Magnetic moments of Ta3Co5Si2 (P4/mbm)

The starting structure is that of Ti3Co5B2 (P4/mbm), with B replaced by Si, and Ti replaced by Ta.

Method
VASP relaxed the atoms and the lattice in PBE, with PBE PAW potentials (Si, Co, Ta_pv), a 520 eV cutoff, Gaussian smearing of 0.1 eV and 3×3×8 k-points along the computed cell's own vectors. The spins are collinear and spin–orbit coupling is left out, so no moment has an orbital part. An atom's moment is the part within a sphere round it, so the atoms' moments needn't add up to the cell's. In a test, a search of spin orders like the one below ended with antiparallel spins for three in four known antiferromagnets, and with parallel ones for seven in eight ferromagnets.

Computing times, on virtual CPUs of a shared server
Method | k-points | Work | Runs | Total CPU time
PBE (VASP) | 3×3×8 | 1 cell of 20 atoms, relaxed | 4 | 3.1 h
A total includes any relaxation, mostly from another method's geometry, and further runs for band edges, spin states, other properties or references, whose cells and meshes can differ.

A machine-learned potential finds that the relaxed structure, once disturbed, distorts and gains about 32 meV per atom or more. The PBE formation energy is against the pure elements, each relaxed by the same method, and has no fitted corrections. In a test on known compounds, such values lay typically 0.05 eV per atom from measured enthalpies, and over 0.18 in one case of ten. It doesn't show whether the crystal is stable against other compounds.

Structure
The crystal is tetragonal (P4/mbm). Its 20-atom cell in fractional coordinates:
a, b, c = 8.684, 8.684, 3.445 Å; α, β, γ = 90°, 90°, 90°
Si 0.1194 0.6194 0
Si 0.3806 0.1194 0
Si 0.6194 0.8806 0
Si 0.8806 0.3806 0
Co 0 0.5 0.5
Co 0.5 0 0.5
Co 0.2097 0.0625 0.5
Co 0.9375 0.2097 0.5
Co 0.0625 0.7903 0.5
Co 0.7903 0.9375 0.5
Co 0.7097 0.4375 0.5
Co 0.2903 0.5625 0.5
Co 0.5625 0.7097 0.5
Co 0.4375 0.2903 0.5
Ta 0 0 0
Ta 0.5 0.5 0
Ta 0.3233 0.8233 0
Ta 0.1767 0.3233 0
Ta 0.8233 0.6767 0
Ta 0.6767 0.1767 0

Spin moments in μB, in the same order of atoms:
PBE: 0.00 0.00 0.00 0.00 0.12 0.12 0.14 0.14 0.14 0.14 0.14 0.14 0.14 0.14 0.00 0.00 0.03 0.03 0.03 0.03

Results
Net spin moment of the 20-atom cell: PBE gives 1.44 μB
Formation energy: PBE gives −0.390 eV/atom
Volume: PBE gives 12.99 Å³ per atom

In PBE the state given has parallel spins, and no gap or one of under 0.1 eV. Its spins started with sizes of 2.5 μB on Co. The crystal was first relaxed from a start with parallel spins, and two other patterns of signs were then tried at that geometry. The first state is the one given. The nearest other had antiparallel spins that cancel, and lay within 1 meV per atom of Co of it, above or below. So small a difference leaves the true order open. The relaxation kept the symmetry of the atoms and their starting spins. Any distortions of under 0.02 Å were then averaged out.